Relaxed structures: HfFeNiSi2

A uniaxial stress strained HfFeNiSi2 along [001]. Positive strain is tensile. The atoms and the rest of the lattice relaxed, so that the only stress is the imposed one.

HfFeNiSi2 (I-4m2), relaxed in r2SCAN+SOC (our DFT code):
{"group": "I-4m2", "cell": {"a": 3.711, "c": 9.625}, "sites": [["Fe", "2c", 0, 0.5, 0.25], ["Hf", "2a", 0, 0, 0], ["Ni", "2d", 0, 0.5, 0.75], ["Si", "4e", 0, 0, 0.3794]]}

HfFeNiSi2 (I-4m2), relaxed in MS-B86bl (VASP):
{"group": "I-4m2", "cell": {"a": 3.715, "c": 9.619}, "sites": [["Fe", "2c", 0, 0.5, 0.25], ["Hf", "2a", 0, 0, 0], ["Ni", "2d", 0, 0.5, 0.75], ["Si", "4e", 0, 0, 0.3798]]}

HfFeNiSi2 (I-4m2), relaxed in AM05 (SIESTA):
{"group": "I-4m2", "cell": {"a": 3.697, "c": 9.623}, "sites": [["Fe", "2c", 0, 0.5, 0.25], ["Hf", "2a", 0, 0, 0], ["Ni", "2d", 0, 0.5, 0.75], ["Si", "4e", 0, 0, 0.3804]]}

HfFeNiSi2 (I-4m2), -0.8% uniaxial strain along [001], relaxed in r2SCAN (our DFT code):
{"group": "I-4m2", "cell": {"a": 3.72, "c": 9.551}, "sites": [["Fe", "2c", 0, 0.5, 0.25], ["Hf", "2a", 0, 0, 0], ["Ni", "2d", 0, 0.5, 0.75], ["Si", "4e", 0, 0, 0.3791]]}

HfFeNiSi2 (I-4m2), -0.8% uniaxial strain along [001], relaxed in PBEsol (our DFT code):
{"group": "I-4m2", "cell": {"a": 3.708, "c": 9.541}, "sites": [["Fe", "2c", 0, 0.5, 0.25], ["Hf", "2a", 0, 0, 0], ["Ni", "2d", 0, 0.5, 0.75], ["Si", "4e", 0, 0, 0.3793]]}

HfFeNiSi2 (I-4m2), -0.8% uniaxial strain along [001], relaxed in r2SCAN+SOC (our DFT code):
{"group": "I-4m2", "cell": {"a": 3.719, "c": 9.548}, "sites": [["Fe", "2c", 0, 0.5, 0.25], ["Hf", "2a", 0, 0, 0], ["Ni", "2d", 0, 0.5, 0.75], ["Si", "4e", 0, 0, 0.3791]]}

HfFeNiSi2 (I-4m2), -0.8% uniaxial strain along [001], relaxed in MS-B86bl (VASP):
{"group": "I-4m2", "cell": {"a": 3.723, "c": 9.543}, "sites": [["Fe", "2c", 0, 0.5, 0.25], ["Hf", "2a", 0, 0, 0], ["Ni", "2d", 0, 0.5, 0.75], ["Si", "4e", 0, 0, 0.3796]]}

HfFeNiSi2 (I-4m2), -0.8% uniaxial strain along [001], relaxed in HSE06 (our DFT code):
{"group": "I-4m2", "cell": {"a": 3.724, "c": 9.486}, "sites": [["Fe", "2c", 0, 0.5, 0.25], ["Hf", "2a", 0, 0, 0], ["Ni", "2d", 0, 0.5, 0.75], ["Si", "4e", 0, 0, 0.3779]]}

HfFeNiSi2 (I-4m2), -1.6% uniaxial strain along [001], relaxed in r2SCAN (our DFT code):
{"group": "I-4m2", "cell": {"a": 3.729, "c": 9.474}, "sites": [["Fe", "2c", 0, 0.5, 0.25], ["Hf", "2a", 0, 0, 0], ["Ni", "2d", 0, 0.5, 0.75], ["Si", "4e", 0, 0, 0.3788]]}

HfFeNiSi2 (I-4m2), -1.6% uniaxial strain along [001], relaxed in PBEsol (our DFT code):
{"group": "I-4m2", "cell": {"a": 3.719, "c": 9.464}, "sites": [["Fe", "2c", 0, 0.5, 0.25], ["Hf", "2a", 0, 0, 0], ["Ni", "2d", 0, 0.5, 0.75], ["Si", "4e", 0, 0, 0.3789]]}

HfFeNiSi2 (I-4m2), -1.6% uniaxial strain along [001], relaxed in r2SCAN+SOC (our DFT code):
{"group": "I-4m2", "cell": {"a": 3.729, "c": 9.471}, "sites": [["Fe", "2c", 0, 0.5, 0.25], ["Hf", "2a", 0, 0, 0], ["Ni", "2d", 0, 0.5, 0.75], ["Si", "4e", 0, 0, 0.3788]]}

HfFeNiSi2 (I-4m2), -1.6% uniaxial strain along [001], relaxed in MS-B86bl (VASP):
{"group": "I-4m2", "cell": {"a": 3.732, "c": 9.466}, "sites": [["Fe", "2c", 0, 0.5, 0.25], ["Hf", "2a", 0, 0, 0], ["Ni", "2d", 0, 0.5, 0.75], ["Si", "4e", 0, 0, 0.3793]]}

HfFeNiSi2 (I-4m2), -1.6% uniaxial strain along [001], relaxed in HSE06 (our DFT code):
{"group": "I-4m2", "cell": {"a": 3.732, "c": 9.409}, "sites": [["Fe", "2c", 0, 0.5, 0.25], ["Hf", "2a", 0, 0, 0], ["Ni", "2d", 0, 0.5, 0.75], ["Si", "4e", 0, 0, 0.3776]]}

HfFeNiSi2 (I-4m2), -2.4% uniaxial strain along [001], relaxed in r2SCAN (our DFT code):
{"group": "I-4m2", "cell": {"a": 3.739, "c": 9.397}, "sites": [["Fe", "2c", 0, 0.5, 0.25], ["Hf", "2a", 0, 0, 0], ["Ni", "2d", 0, 0.5, 0.75], ["Si", "4e", 0, 0, 0.3784]]}

HfFeNiSi2 (I-4m2), -2.4% uniaxial strain along [001], relaxed in PBEsol (our DFT code):
{"group": "I-4m2", "cell": {"a": 3.73, "c": 9.387}, "sites": [["Fe", "2c", 0, 0.5, 0.25], ["Hf", "2a", 0, 0, 0], ["Ni", "2d", 0, 0.5, 0.75], ["Si", "4e", 0, 0, 0.3785]]}

HfFeNiSi2 (I-4m2), -2.4% uniaxial strain along [001], relaxed in r2SCAN+SOC (our DFT code):
{"group": "I-4m2", "cell": {"a": 3.739, "c": 9.394}, "sites": [["Fe", "2c", 0, 0.5, 0.25], ["Hf", "2a", 0, 0, 0], ["Ni", "2d", 0, 0.5, 0.75], ["Si", "4e", 0, 0, 0.3784]]}

HfFeNiSi2 (I-4m2), -2.4% uniaxial strain along [001], relaxed in MS-B86bl (VASP):
{"group": "I-4m2", "cell": {"a": 3.742, "c": 9.389}, "sites": [["Fe", "2c", 0, 0.5, 0.25], ["Hf", "2a", 0, 0, 0], ["Ni", "2d", 0, 0.5, 0.75], ["Si", "4e", 0, 0, 0.3789]]}

HfFeNiSi2 (I-4m2), -2.4% uniaxial strain along [001], relaxed in HSE06 (our DFT code):
{"group": "I-4m2", "cell": {"a": 3.741, "c": 9.333}, "sites": [["Fe", "2c", 0, 0.5, 0.25], ["Hf", "2a", 0, 0, 0], ["Ni", "2d", 0, 0.5, 0.75], ["Si", "4e", 0, 0, 0.3773]]}

HfFeNiSi2 (I-4m2), -2.4% uniaxial strain along [001], relaxed in AM05 (SIESTA):
{"group": "I-4m2", "cell": {"a": 3.728, "c": 9.392}, "sites": [["Fe", "2c", 0, 0.5, 0.25], ["Hf", "2a", 0, 0, 0], ["Ni", "2d", 0, 0.5, 0.75], ["Si", "4e", 0, 0, 0.3791]]}

HfFeNiSi2 (I-4m2), -2.4% uniaxial strain along [001], other dimensions held, relaxed in r2SCAN (our DFT code):
{"group": "I-4m2", "cell": {"a": 3.711, "c": 9.397}, "sites": [["Fe", "2c", 0, 0.5, 0.25], ["Hf", "2a", 0, 0, 0], ["Ni", "2d", 0, 0.5, 0.75], ["Si", "4e", 0, 0, 0.3789]]}

HfFeNiSi2 (I-4m2), -2.4% uniaxial strain along [001], other dimensions held, relaxed in PBEsol (our DFT code):
{"group": "I-4m2", "cell": {"a": 3.698, "c": 9.387}, "sites": [["Fe", "2c", 0, 0.5, 0.25], ["Hf", "2a", 0, 0, 0], ["Ni", "2d", 0, 0.5, 0.75], ["Si", "4e", 0, 0, 0.379]]}

HfFeNiSi2 (I-4m2), -2.4% uniaxial strain along [001], other dimensions held, relaxed in r2SCAN+SOC (our DFT code):
{"group": "I-4m2", "cell": {"a": 3.711, "c": 9.394}, "sites": [["Fe", "2c", 0, 0.5, 0.25], ["Hf", "2a", 0, 0, 0], ["Ni", "2d", 0, 0.5, 0.75], ["Si", "4e", 0, 0, 0.3789]]}

HfFeNiSi2 (I-4m2), -2.4% uniaxial strain along [001], other dimensions held, relaxed in MS-B86bl (VASP):
{"group": "I-4m2", "cell": {"a": 3.715, "c": 9.389}, "sites": [["Fe", "2c", 0, 0.5, 0.25], ["Hf", "2a", 0, 0, 0], ["Ni", "2d", 0, 0.5, 0.75], ["Si", "4e", 0, 0, 0.3793]]}

HfFeNiSi2 (I-4m2), -2.4% uniaxial strain along [001], other dimensions held, relaxed in HSE06 (our DFT code):
{"group": "I-4m2", "cell": {"a": 3.716, "c": 9.333}, "sites": [["Fe", "2c", 0, 0.5, 0.25], ["Hf", "2a", 0, 0, 0], ["Ni", "2d", 0, 0.5, 0.75], ["Si", "4e", 0, 0, 0.3777]]}
